Sb3AsP4 (P1)

Sb3AsP4 was derived from AsP (Cmc21; itself made from P by substitution) by replacing 75% of the As by Sb in an ordered pattern.

Method
VASP relaxed the cell in PBE+D3(BJ), with PBE PAW potentials (P, As, Sb), a 370 eV cutoff, Gaussian smearing of 0.02 eV. A copy was also relaxed with the machine-learned potential PET-MAD-S 1.6+D3(BJ).

Computing times, on virtual CPUs of a shared server
Method | k-points | One run
PBE+D3(BJ) (VASP) | 5×5×5 | 2.2 min on 1 CPU
PET-MAD-S 1.6+D3(BJ) | n/a | under 1 s on 1 CPU
One run is the wall time to compute the 8-atom cell from scratch, at fixed geometry with those k-points, plus any analysis of its bands, orbitals and charges, which differs between methods.

The formation energy's elemental references include orthorhombic P.

Properties
Property | Method and value
Formation energy (eV/atom) | PBE+D3(BJ) gives 0.089, PET-MAD-S 1.6+D3(BJ) gives 0.080
Volume per atom (Å³) | PBE+D3(BJ) gives 22.10, PET-MAD-S 1.6+D3(BJ) gives 24.03
Bulk modulus (GPa) | PBE+D3(BJ) gives 35, PET-MAD-S 1.6+D3(BJ) gives 27

It has no band gap in PBE+D3(BJ).

Stability
At 0 K, PBE+D3(BJ) finds no imaginary vibration at the zone centre. In PBE+D3(BJ) it is unstable against its elements.

Structure
{"space_group": "P1 (No. 1)", "abc_angstrom": [5.656, 5.657, 5.877], "angles": [102.97, 102.85, 95.08], "sites": [["P", "1a", 0.3605, 0.3021, 0.2868], ["P", "1a", 0.839, 0.7825, 0.2899], ["P", "1a", 0.4477, 0.9072, 0.71], ["P", "1a", 0.9428, 0.407, 0.6924], ["Sb", "1a", 0.9147, 0.9645, 0.75], ["Sb", "1a", 0.4162, 0.4581, 0.7469], ["Sb", "1a", 0.2942, 0.8278, 0.2502], ["As", "1a", 0.7849, 0.3508, 0.2739]]}